Relaxed structures from a DFT study of Zr on Zn's site in ZnInGaO4 (R3m)

They can include metastable forms and reference structures, such as a clean host or a free molecule. Learned potentials proposed many of the starting structures, and made any amorphous part.

A periodic cell (Ga9In9O36Zn8Zr, charge +2), relaxed in r2SCAN:
63
Lattice="-4.966 -8.6013 0 4.966 -8.6013 0 -1.6553 -4.7785 8.5883" pbc="T T T"
Zn -0.013 -11.462 0.006
Zr -4.956 -8.608 0.027
O -0.005 -15.28 0.521
O -3.288 -9.572 0.522
O 3.296 -9.558 0.517
O 1.656 -6.693 0.544
O -1.651 -12.417 0.568
O 1.638 -12.416 0.565
O -0.002 -9.565 0.568
O -1.66 -6.693 0.555
O 0.001 -3.82 0.554
O 0.008 -17.209 2.357
O -1.641 -14.338 2.464
O 1.637 -14.342 2.492
Ga -1.652 -12.421 2.542
Ga 1.646 -12.418 2.528
O -3.309 -11.452 2.491
O -0.001 -11.467 2.524
O 3.309 -11.448 2.486
Ga -0.001 -9.561 2.543
O -1.668 -8.611 2.49
O 1.665 -8.613 2.467
Ga -1.656 -6.693 2.521
Ga 1.663 -6.695 2.514
O 0.004 -5.736 2.516
Ga 0.003 -3.82 2.521
Ga -0.009 -15.263 2.594
Ga -3.279 -9.575 2.621
Ga 3.282 -9.563 2.598
O -1.625 -18.116 4.49
O -3.28 -15.309 4.452
O -0.022 -15.34 4.487
O -4.978 -12.415 4.469
O -1.668 -12.436 4.483
O 1.673 -12.433 4.474
O -3.346 -9.536 4.516
O 0.003 -9.539 4.484
O -1.668 -6.685 4.468
In 0.029 -5.75 5.442
In 1.628 -14.352 5.48
In -0.007 -11.464 5.532
In 3.311 -11.436 5.485
In -0.005 -17.199 5.645
In -1.669 -14.337 5.562
In -3.316 -11.473 5.563
In -1.656 -8.593 5.565
In 1.65 -8.589 5.563
O -1.671 -16.236 6.635
O -3.348 -13.388 6.604
O 0.015 -13.385 6.594
O -4.989 -10.538 6.631
O -1.662 -10.508 6.609
O 1.667 -10.522 6.599
O -3.302 -7.61 6.632
O -0.011 -7.607 6.604
O -1.653 -4.779 6.622
Zn -3.233 -13.361 8.557
Zn -0.076 -13.361 8.552
Zn -4.914 -10.462 8.582
Zn -1.655 -10.515 8.574
Zn 1.593 -10.454 8.556
Zn -3.329 -7.72 8.584
Zn 0.021 -7.719 8.558

A periodic cell (Ga25In25O100Zn24Zr, charge +2), relaxed in r2SCAN:
175
Lattice="-8.2766 -4.7785 8.5883 0 9.557 8.5883 -8.2766 4.7785 -8.5883" pbc="T T T"
Zr -8.275 4.779 -8.565
O -8.275 4.779 -6.231
Ga -9.965 3.805 -5.981
Ga -6.588 3.806 -5.977
Ga -8.275 6.731 -5.983
O -9.901 3.842 -4.084
O -6.652 3.843 -4.082
O -8.276 6.656 -4.086
In -13.234 1.918 -3.048
In -9.929 1.907 -3.011
In -6.625 1.907 -3.01
In -3.317 1.917 -3.049
In -11.591 4.786 -3.012
In -4.962 4.786 -3.01
In -9.939 7.648 -3.012
In -6.614 7.649 -3.012
In -8.276 10.505 -3.047
In -8.276 4.781 -2.936
O -11.588 2.869 -1.972
O -4.964 2.868 -1.972
O -9.943 5.743 -1.95
O -8.277 8.604 -1.973
O -8.277 2.856 -1.949
O -6.61 5.744 -1.95
Zn -11.576 2.874 0
Zn -8.276 2.863 0.024
Zn -4.976 2.874 0
Zn -9.936 5.738 0.023
Zn -6.616 5.739 0.023
Zn -8.276 8.592 -0.001
O -13.257 1.903 0.546
O -3.294 1.903 0.547
O -8.275 10.533 0.546
O -9.938 1.906 0.56
O -6.615 1.906 0.559
O -11.596 4.778 0.559
O -8.276 4.78 0.557
O -4.956 4.778 0.559
O -9.934 7.656 0.559
O -6.618 7.657 0.559
Ga -11.579 -0.96 2.53
Ga -4.973 -0.961 2.53
Ga -8.276 -0.949 2.518
O -13.254 -0.011 2.479
O -9.934 -0.001 2.508
O -6.616 -0.001 2.507
O -3.298 -0.011 2.48
Ga -13.244 1.91 2.528
Ga -9.933 1.911 2.528
Ga -6.618 1.911 2.528
Ga -3.307 1.911 2.529
O -14.912 2.864 2.477
O -11.597 2.862 2.499
O -8.276 2.865 2.503
O -4.954 2.862 2.499
O -1.639 2.864 2.48
Ga -14.898 4.789 2.529
Ga -11.588 4.778 2.528
Ga -8.276 4.78 2.529
Ga -4.963 4.778 2.528
Ga -1.653 4.789 2.53
O -13.244 5.733 2.506
O -9.933 5.737 2.502
O -6.618 5.737 2.503
O -3.306 5.733 2.507
Ga -13.236 7.644 2.517
Ga -9.93 7.649 2.528
Ga -6.621 7.649 2.528
Ga -3.315 7.644 2.518
O -11.585 8.606 2.507
O -8.275 8.616 2.499
O -4.966 8.606 2.508
Ga -11.595 10.51 2.529
Ga -8.275 10.518 2.528
Ga -4.956 10.51 2.53
O -9.935 11.486 2.476
O -6.616 11.487 2.479
O -11.6 -0.947 4.478
O -8.276 -0.918 4.466
O -4.955 -0.947 4.479
O -13.259 1.904 4.472
O -9.937 1.919 4.475
O -6.616 1.918 4.474
O -3.295 1.904 4.473
O -14.898 4.767 4.477
O -11.585 4.773 4.473
O -8.277 4.781 4.475
O -4.968 4.773 4.474
O -1.655 4.767 4.479
O -13.21 7.629 4.465
O -9.925 7.649 4.474
O -6.629 7.649 4.475
O -3.342 7.629 4.466
O -11.575 10.522 4.477
O -8.277 10.534 4.472
O -4.979 10.522 4.478
In -8.278 -2.822 5.464
In -9.936 0.017 5.543
In -6.618 0.018 5.545
In -11.587 2.871 5.547
In -8.275 2.872 5.543
In -4.968 2.87 5.547
In -13.232 5.724 5.543
In -9.93 5.735 5.543
In -6.623 5.733 5.543
In -3.323 5.725 5.545
In -14.86 8.582 5.459
In -11.571 8.6 5.543
In -8.278 8.602 5.547
In -4.981 8.599 5.543
In -1.694 8.583 5.464
O -9.919 -1.92 6.595
O -6.635 -1.921 6.596
O -11.584 0.962 6.616
O -8.277 0.958 6.609
O -4.969 0.961 6.616
O -13.238 3.826 6.616
O -9.931 3.825 6.607
O -6.622 3.825 6.608
O -3.315 3.825 6.616
O -14.901 6.71 6.593
O -11.588 6.692 6.607
O -8.277 6.691 6.607
O -4.967 6.692 6.609
O -1.652 6.709 6.596
O -13.26 9.553 6.593
O -9.931 9.555 6.616
O -6.623 9.554 6.616
O -3.295 9.553 6.595
Zn -10.001 -1.828 8.545
Zn -6.553 -1.829 8.547
Zn -14.86 6.594 8.543
Zn -1.691 6.592 8.547
Zn -13.139 9.576 8.543
Zn -3.415 9.577 8.544
Zn -11.593 0.973 8.584
Zn -8.276 0.986 8.571
Zn -4.959 0.972 8.584
Zn -13.233 3.812 8.583
Zn -9.928 3.826 8.569
Zn -6.625 3.826 8.569
Zn -3.32 3.812 8.583
Zn -11.563 6.678 8.57
Zn -8.277 6.687 8.569
Zn -4.989 6.678 8.571
Zn -9.915 9.557 8.584
Zn -6.637 9.556 8.584
O -8.276 -2.843 9.097
O -9.925 0.024 9.147
O -6.627 0.025 9.146
O -11.578 2.875 9.148
O -4.976 2.875 9.148
O -13.22 5.731 9.147
O -3.333 5.73 9.146
O -14.878 8.592 9.092
O -11.572 8.587 9.147
O -8.276 8.591 9.148
O -4.981 8.586 9.147
O -1.675 8.593 9.095
O -8.276 2.882 9.152
O -9.921 5.729 9.151
O -6.632 5.729 9.152
O -8.275 0.964 11.109
Ga -8.276 2.872 11.108
O -9.934 3.822 11.125
O -6.617 3.822 11.129
Ga -9.928 5.733 11.107
Ga -6.624 5.733 11.108
O -11.581 6.688 11.11
O -8.275 6.694 11.125
O -4.971 6.687 11.11
O -8.278 2.877 13.072
O -9.925 5.732 13.07
O -6.629 5.734 13.071
O -8.276 4.781 15.204

A periodic cell (Ga9In9O36Zn8Zr, charge +2), relaxed in HSE06:
63
Lattice="-4.966 -8.6013 0 4.966 -8.6013 0 -1.6553 -4.7785 8.5883" pbc="T T T"
Zr -4.958 -8.607 0.032
O -0.005 -15.286 0.515
O -3.298 -9.565 0.52
O 3.301 -9.555 0.512
O 1.656 -6.692 0.548
O -1.653 -12.418 0.569
O 1.642 -12.418 0.569
O -0.005 -9.563 0.569
O -1.66 -6.694 0.562
O 0.001 -3.818 0.561
O 0.006 -17.207 2.358
O -1.638 -14.34 2.473
O 1.635 -14.343 2.495
Ga -1.652 -12.421 2.541
Ga 1.647 -12.419 2.532
O -3.309 -11.45 2.5
O 0 -11.468 2.528
O 3.308 -11.446 2.492
Ga -0.001 -9.561 2.542
O -1.67 -8.611 2.5
O 1.668 -8.614 2.475
Ga -1.656 -6.693 2.526
Ga 1.663 -6.695 2.514
O 0.004 -5.736 2.523
Ga 0.002 -3.82 2.526
Ga -0.008 -15.26 2.6
Ga -3.28 -9.575 2.629
Ga 3.28 -9.566 2.602
O -1.626 -18.122 4.491
O -3.281 -15.308 4.455
O -0.018 -15.336 4.489
O -4.981 -12.418 4.477
O -1.666 -12.434 4.482
O 1.676 -12.435 4.48
O -3.343 -9.538 4.518
O 0.003 -9.543 4.482
O -1.668 -6.68 4.477
In 1.626 -14.351 5.489
In -0.006 -11.464 5.531
In 3.31 -11.435 5.492
In 0.031 -5.752 5.45
In -0.005 -17.199 5.637
In -1.666 -14.336 5.559
In -3.313 -11.473 5.562
In -1.652 -8.596 5.563
In 1.651 -8.592 5.559
O -1.671 -16.237 6.618
O -3.341 -13.387 6.593
O 0.011 -13.382 6.585
O -4.985 -10.534 6.616
O -1.66 -10.509 6.599
O 1.664 -10.52 6.587
O -3.301 -7.617 6.616
O -0.008 -7.614 6.594
O -1.654 -4.779 6.63
Zn -0.08 -13.358 8.549
Zn -1.667 -16.24 8.586
Zn -3.239 -13.36 8.554
Zn -4.912 -10.462 8.574
Zn -1.657 -10.513 8.571
Zn 1.593 -10.454 8.551
Zn -3.328 -7.719 8.575
Zn 0.019 -7.717 8.554

A periodic cell (Ga9In9O36Zn8Zr, charge +1, net moment 1 μB), relaxed in HSE06:
63
Lattice="-4.966 -8.6013 0 4.966 -8.6013 0 -1.6553 -4.7785 8.5883" pbc="T T T"
Zr -4.96 -8.606 0.03
O -0.003 -15.284 0.508
O -3.298 -9.565 0.512
O 3.3 -9.558 0.507
O 1.655 -6.691 0.547
O -1.653 -12.416 0.566
O 1.641 -12.418 0.567
O -0.006 -9.564 0.566
O -1.657 -6.694 0.561
O 0.002 -3.821 0.56
O 0.004 -17.205 2.354
O -1.638 -14.338 2.466
O 1.633 -14.342 2.491
Ga -1.652 -12.42 2.541
Ga 1.646 -12.418 2.532
O -0.001 -11.467 2.524
O -3.31 -11.448 2.494
O 3.306 -11.445 2.487
Ga -0.002 -9.561 2.541
O -1.672 -8.611 2.494
O 1.666 -8.614 2.468
Ga -1.657 -6.692 2.527
Ga 1.663 -6.694 2.515
O 0.003 -5.736 2.525
Ga 0.001 -3.82 2.527
Ga -0.009 -15.26 2.602
Ga -3.283 -9.573 2.629
Ga 3.279 -9.565 2.604
O -1.626 -18.12 4.491
O -3.278 -15.31 4.455
O -0.019 -15.337 4.49
O -4.982 -12.417 4.477
O -1.667 -12.435 4.481
O 1.678 -12.436 4.48
O -3.344 -9.537 4.517
O 0.003 -9.541 4.482
O -1.669 -6.68 4.477
In 1.624 -14.352 5.495
In -0.006 -11.464 5.536
In 3.31 -11.433 5.497
In 0.033 -5.753 5.452
In -0.004 -17.2 5.644
In -1.664 -14.335 5.565
In -3.312 -11.473 5.566
In -1.652 -8.597 5.568
In 1.651 -8.594 5.565
O -1.67 -16.238 6.621
O -3.34 -13.388 6.594
O 0.012 -13.383 6.589
O -4.983 -10.535 6.619
O -1.659 -10.51 6.6
O 1.664 -10.521 6.59
O -3.299 -7.618 6.619
O -0.007 -7.614 6.595
O -1.65 -4.782 6.631
Zn -1.667 -16.241 8.586
Zn -3.239 -13.359 8.553
Zn -0.081 -13.357 8.551
Zn -4.909 -10.462 8.574
Zn -1.656 -10.513 8.569
Zn 1.593 -10.455 8.552
Zn -3.327 -7.722 8.575
Zn 0.018 -7.719 8.553

A periodic cell (Ga9In9O36Zn8Zr, charge +2), relaxed in DD-RSH-CAM:
63
Lattice="-4.966 -8.6013 0 4.966 -8.6013 0 -1.6553 -4.7785 8.5883" pbc="T T T"
Zn -0.01 -11.463 0
Zr -4.96 -8.606 0.038
O -0.003 -15.294 0.523
O -3.306 -9.56 0.527
O 3.309 -9.552 0.52
O -1.654 -12.418 0.578
O 1.644 -12.419 0.579
O -0.005 -9.562 0.578
O -1.66 -6.694 0.572
O 1.656 -6.692 0.557
O 0.001 -3.817 0.571
O 0.004 -17.206 2.36
O -1.637 -14.34 2.474
O 1.634 -14.343 2.495
Ga -1.651 -12.421 2.543
Ga 1.647 -12.419 2.536
O 0.001 -11.469 2.527
O -3.309 -11.449 2.501
O 3.307 -11.445 2.492
Ga -0.001 -9.562 2.543
O -1.671 -8.612 2.5
O 1.669 -8.615 2.476
Ga -1.657 -6.692 2.53
Ga 1.663 -6.695 2.517
O 0.004 -5.736 2.522
Ga 0.001 -3.82 2.53
Ga -0.007 -15.26 2.603
Ga -3.281 -9.574 2.631
Ga 3.28 -9.566 2.606
O -1.628 -18.125 4.489
O -3.283 -15.307 4.454
O -0.016 -15.333 4.487
O -4.984 -12.42 4.478
O -1.666 -12.434 4.479
O 1.679 -12.437 4.481
O -3.342 -9.539 4.514
O 0.003 -9.543 4.48
O -1.667 -6.677 4.478
In 0.033 -5.753 5.45
In 1.625 -14.352 5.488
In -0.007 -11.464 5.525
In 3.31 -11.434 5.49
In -0.005 -17.199 5.625
In -1.666 -14.336 5.551
In -3.313 -11.473 5.556
In -1.652 -8.596 5.557
In 1.65 -8.592 5.551
O -1.669 -16.238 6.606
O -3.338 -13.386 6.584
O 0.008 -13.382 6.575
O -4.982 -10.53 6.606
O -1.661 -10.509 6.588
O 1.662 -10.517 6.577
O -3.303 -7.621 6.605
O -0.007 -7.618 6.584
O -1.655 -4.778 6.635
Zn -3.24 -13.361 8.557
Zn -0.079 -13.359 8.553
Zn -4.913 -10.462 8.576
Zn -1.657 -10.512 8.575
Zn 1.594 -10.455 8.554
Zn -3.328 -7.718 8.577
Zn 0.019 -7.716 8.557

A periodic cell (Ga9In9O36Zn8Zr, charge +1, net moment 1 μB), relaxed in DD-RSH-CAM:
63
Lattice="-4.966 -8.6013 0 4.966 -8.6013 0 -1.6553 -4.7785 8.5883" pbc="T T T"
Zn -0.01 -11.463 -0.001
Zr -4.962 -8.605 0.037
O -0.002 -15.292 0.517
O -3.307 -9.56 0.52
O 3.308 -9.555 0.516
O -1.653 -12.416 0.575
O 1.643 -12.419 0.577
O -0.006 -9.564 0.575
O -1.658 -6.693 0.571
O 1.655 -6.691 0.557
O 0.002 -3.82 0.571
O 0.003 -17.205 2.357
O -1.637 -14.339 2.468
O 1.632 -14.342 2.491
Ga -1.652 -12.42 2.542
Ga 1.646 -12.419 2.536
O 0 -11.468 2.523
O -3.31 -11.447 2.495
O 3.305 -11.445 2.488
Ga -0.002 -9.562 2.542
O -1.673 -8.612 2.495
O 1.667 -8.615 2.469
Ga -1.657 -6.692 2.531
Ga 1.662 -6.694 2.518
O 0.003 -5.735 2.524
Ga 0.001 -3.82 2.531
Ga -0.008 -15.259 2.605
Ga -3.283 -9.573 2.63
Ga 3.279 -9.566 2.606
O -1.628 -18.124 4.488
O -3.281 -15.308 4.454
O -0.017 -15.333 4.488
O -4.984 -12.419 4.478
O -1.667 -12.434 4.478
O 1.68 -12.438 4.481
O -3.343 -9.538 4.513
O 0.003 -9.542 4.479
O -1.668 -6.677 4.478
In 1.623 -14.353 5.494
In -0.006 -11.464 5.53
In 3.31 -11.431 5.496
In 0.035 -5.754 5.453
In -0.005 -17.2 5.63
In -1.664 -14.335 5.557
In -3.312 -11.473 5.56
In -1.652 -8.598 5.561
In 1.651 -8.594 5.557
O -1.668 -16.239 6.608
O -3.336 -13.387 6.584
O 0.009 -13.382 6.579
O -4.981 -10.531 6.608
O -1.659 -10.51 6.589
O 1.663 -10.519 6.58
O -3.302 -7.623 6.608
O -0.006 -7.619 6.585
O -1.651 -4.781 6.636
Zn -3.24 -13.36 8.556
Zn -0.08 -13.358 8.554
Zn -4.91 -10.462 8.576
Zn -1.656 -10.513 8.573
Zn 1.594 -10.455 8.556
Zn -3.327 -7.721 8.577
Zn 0.018 -7.717 8.557
